Relaxed structures: Mg3Zn3S5Se

A uniaxial stress strained Mg3Zn3S5Se along [11-20]. Positive strain is tensile. Indices refer to the conventional cell of the ordered crystal (P3m1). The atoms and the rest of the lattice relaxed, so that the only stress is the imposed one.

Mg3Zn3S5Se (P3m1), -0.75% uniaxial strain along [11-20], relaxed in r2SCAN (VASP):
{"group": "Cm", "cell": {"a": 6.837, "b": 3.905, "c": 19.331, "beta": 90.02}, "sites": [["Mg", "2a", 0.0022, 0, 0.9969], ["Mg", "2a", 0.1642, 0.5, 0.3387], ["Mg", "2a", 0.333, 0, 0.1678], ["S", "2a", 0.0041, 0, 0.8701], ["S", "2a", 0.1648, 0.5, 0.2121], ["S", "2a", 0.166, 0.5, 0.5401], ["S", "2a", 0.334, 0, 0.0413], ["S", "2a", 0.496, 0.5, 0.3817], ["Se", "2a", 0.3348, 0, 0.7057], ["Zn", "2a", 0.1665, 0.5, 0.6607], ["Zn", "2a", 0.3363, 0, 0.8325], ["Zn", "2a", 0.4982, 0.5, 0.5025]]}

Mg3Zn3S5Se (P3m1), -0.75% uniaxial strain along [11-20], relaxed in PBE (VASP):
{"group": "Cm", "cell": {"a": 6.901, "b": 3.942, "c": 19.502, "beta": 90.02}, "sites": [["Mg", "2a", 0.0019, 0, 0.9975], ["Mg", "2a", 0.1648, 0.5, 0.3383], ["Mg", "2a", 0.3335, 0, 0.1679], ["S", "2a", 0.0029, 0, 0.8708], ["S", "2a", 0.1654, 0.5, 0.2119], ["S", "2a", 0.1663, 0.5, 0.5397], ["S", "2a", 0.3338, 0, 0.0415], ["S", "2a", 0.4967, 0.5, 0.3809], ["Se", "2a", 0.3346, 0, 0.7059], ["Zn", "2a", 0.1665, 0.5, 0.6605], ["Zn", "2a", 0.3351, 0, 0.8331], ["Zn", "2a", 0.4986, 0.5, 0.5019]]}

Mg3Zn3S5Se (P3m1), -1.5% uniaxial strain along [11-20], relaxed in r2SCAN (VASP):
{"group": "Cm", "cell": {"a": 6.86, "b": 3.876, "c": 19.355, "beta": 90.06}, "sites": [["Mg", "2a", 0.005, 0, 0.9967], ["Mg", "2a", 0.1619, 0.5, 0.3385], ["Mg", "2a", 0.3337, 0, 0.1676], ["S", "2a", 0.0075, 0, 0.8701], ["S", "2a", 0.1641, 0.5, 0.2122], ["S", "2a", 0.1645, 0.5, 0.5403], ["S", "2a", 0.3354, 0, 0.0413], ["S", "2a", 0.4922, 0.5, 0.3819], ["Se", "2a", 0.3359, 0, 0.7058], ["Zn", "2a", 0.1661, 0.5, 0.6606], ["Zn", "2a", 0.3384, 0, 0.8324], ["Zn", "2a", 0.4953, 0.5, 0.5025]]}

Mg3Zn3S5Se (P3m1), -1.5% uniaxial strain along [11-20], relaxed in PBE (VASP):
{"group": "Cm", "cell": {"a": 6.922, "b": 3.913, "c": 19.531, "beta": 90.04}, "sites": [["Mg", "2a", 0.0038, 0, 0.9974], ["Mg", "2a", 0.163, 0.5, 0.3382], ["Mg", "2a", 0.3336, 0, 0.1678], ["S", "2a", 0.006, 0, 0.8709], ["S", "2a", 0.1641, 0.5, 0.212], ["S", "2a", 0.1658, 0.5, 0.5398], ["S", "2a", 0.3342, 0, 0.0416], ["S", "2a", 0.4934, 0.5, 0.3811], ["Se", "2a", 0.3358, 0, 0.706], ["Zn", "2a", 0.1662, 0.5, 0.6604], ["Zn", "2a", 0.3369, 0, 0.8329], ["Zn", "2a", 0.4971, 0.5, 0.5018]]}

Mg3Zn3S5Se (P3m1), -2.25% uniaxial strain along [11-20], relaxed in r2SCAN (VASP):
{"group": "Cm", "cell": {"a": 6.879, "b": 3.846, "c": 19.385, "beta": 90.07}, "sites": [["Mg", "2a", 0.0072, 0, 0.9966], ["Mg", "2a", 0.1603, 0.5, 0.3384], ["Mg", "2a", 0.3342, 0, 0.1675], ["S", "2a", 0.0099, 0, 0.8702], ["S", "2a", 0.1631, 0.5, 0.2123], ["S", "2a", 0.1642, 0.5, 0.5404], ["S", "2a", 0.3362, 0, 0.0414], ["S", "2a", 0.4891, 0.5, 0.382], ["Se", "2a", 0.3368, 0, 0.7059], ["Zn", "2a", 0.1656, 0.5, 0.6605], ["Zn", "2a", 0.3394, 0, 0.8323], ["Zn", "2a", 0.494, 0.5, 0.5024]]}

Mg3Zn3S5Se (P3m1), -2.25% uniaxial strain along [11-20], relaxed in PBE (VASP):
{"group": "Cm", "cell": {"a": 6.943, "b": 3.883, "c": 19.557, "beta": 90.08}, "sites": [["Mg", "2a", 0.0069, 0, 0.9972], ["Mg", "2a", 0.16, 0.5, 0.3381], ["Mg", "2a", 0.3335, 0, 0.1677], ["S", "2a", 0.0105, 0, 0.871], ["S", "2a", 0.1626, 0.5, 0.2121], ["S", "2a", 0.1642, 0.5, 0.5399], ["S", "2a", 0.3359, 0, 0.0417], ["S", "2a", 0.4889, 0.5, 0.3812], ["Se", "2a", 0.3372, 0, 0.7061], ["Zn", "2a", 0.166, 0.5, 0.6603], ["Zn", "2a", 0.3403, 0, 0.8328], ["Zn", "2a", 0.4941, 0.5, 0.5018]]}

Mg3Zn3S5Se (P3m1), -2.25% uniaxial strain along [11-20], other dimensions held, relaxed in r2SCAN (VASP):
{"group": "Cm", "cell": {"a": 6.815, "b": 3.846, "c": 19.304, "beta": 90.0}, "sites": [["Mg", "2a", 0.0051, 0, 0.0034], ["Mg", "2a", 0.1622, 0.5, 0.6617], ["Mg", "2a", 0.3339, 0, 0.8325], ["S", "2a", 0.0071, 0, 0.1297], ["S", "2a", 0.1639, 0.5, 0.7877], ["S", "2a", 0.1649, 0.5, 0.4597], ["S", "2a", 0.3352, 0, 0.9585], ["S", "2a", 0.4922, 0.5, 0.618], ["Se", "2a", 0.336, 0, 0.294], ["Zn", "2a", 0.1661, 0.5, 0.3395], ["Zn", "2a", 0.3377, 0, 0.1677], ["Zn", "2a", 0.4956, 0.5, 0.4975]]}

Mg3Zn3S5Se (P3m1), -2.25% uniaxial strain along [11-20], other dimensions held, relaxed in PBE (VASP):
{"group": "Cm", "cell": {"a": 6.88, "b": 3.883, "c": 19.472, "beta": 90.0}, "sites": [["Mg", "2a", 0.0041, 0, 0.0028], ["Mg", "2a", 0.1627, 0.5, 0.662], ["Mg", "2a", 0.3337, 0, 0.8324], ["S", "2a", 0.0067, 0, 0.129], ["S", "2a", 0.1638, 0.5, 0.7879], ["S", "2a", 0.1657, 0.5, 0.4601], ["S", "2a", 0.3342, 0, 0.9582], ["S", "2a", 0.4926, 0.5, 0.6187], ["Se", "2a", 0.3362, 0, 0.2938], ["Zn", "2a", 0.1664, 0.5, 0.3397], ["Zn", "2a", 0.3374, 0, 0.1671], ["Zn", "2a", 0.4966, 0.5, 0.4982]]}
